Relaxed structures: SiS2

One point defect at a time was put into SiS2: Si vacancy; S-on-Si antisite; S vacancy. The perfect cell has 24 atoms. Its lattice was held, and the atoms relaxed.

A neutral Si vacancy in SiS2 (I-42d), 24-atom cell, relaxed in PBE (Quantum ESPRESSO):
{"group": "I-4", "cell": {"a": 7.973, "c": 17.433}, "sites": [["S", "8g", 0.0043, 0.7704, 0.9408], ["S", "8g", 0.0071, 0.3652, 0.6703], ["S", "8g", 0.0371, 0.2207, 0.4309], ["S", "8g", 0.0443, 0.7415, 0.1944], ["Si", "2a", 0, 0, 0], ["Si", "2b", 0, 0, 0.5], ["Si", "2c", 0, 0.5, 0.25], ["Si", "8g", 0.2197, 0.2677, 0.8769]]}

A neutral S-on-Si antisite in SiS2 (I-42d), 24-atom cell, relaxed in PBE (Quantum ESPRESSO):
24
Lattice="5.6378 -5.6378 0 -5.6378 -5.6378 0 5.6378 0 -8.7163" pbc="T T T"
Si 5.744 -5.53 -8.68
Si 5.542 -0.086 -8.675
S 4.414 -4.16 -7.652
S 1.201 -7.095 -7.628
S 4.201 -10.245 -7.463
S 7.081 -6.628 -7.52
S 5.606 -8.513 -6.662
Si 5.616 -2.818 -6.505
S 4.237 -7.348 -5.489
S 6.988 -4.059 -5.385
S 1.355 -3.985 -5.413
S 4.238 -1.578 -5.395
Si 2.778 -8.515 -4.332
Si 2.815 -2.762 -4.333
S 1.612 -6.991 -3.373
S 4.012 -4.267 -3.377
S -1.644 -4.218 -3.183
S 1.613 -1.394 -3.192
Si 2.802 -5.615 -2.205
Si -2.828 -5.634 -2.056
S 1.379 -4.333 -1.252
S 4.205 -6.89 -1.191
S 1.331 -10.088 -0.995
S -1.348 -6.798 -0.999

A neutral S vacancy in SiS2 (I-42d), 24-atom cell, relaxed in PBE (Quantum ESPRESSO):
23
Lattice="5.6378 -5.6378 0 -5.6378 -5.6378 0 5.6378 0 -8.7163" pbc="T T T"
Si 5.592 -5.615 -8.711
S 4.789 -9.853 -7.999
S 4.401 -4.16 -7.653
S 1.317 -7.117 -7.648
S 6.855 -6.947 -7.581
Si 5.732 -8.506 -6.603
Si 5.619 -2.767 -6.548
S 1.507 -4.036 -5.484
S 4.228 -7.446 -5.448
S 6.949 -4.036 -5.412
S 4.228 -1.53 -5.448
Si 2.725 -8.506 -4.292
Si 2.838 -2.767 -4.347
S 1.602 -6.947 -3.315
S 4.055 -4.16 -3.242
S 1.502 -1.479 -3.247
S -1.97 -4.215 -2.897
Si 2.864 -5.615 -2.185
Si -3.191 -5.717 -1.888
S 4.362 -6.829 -1.209
S 1.409 -4.447 -1.09
S -1.543 -6.829 -0.97
Si -5.266 -5.717 -0.291
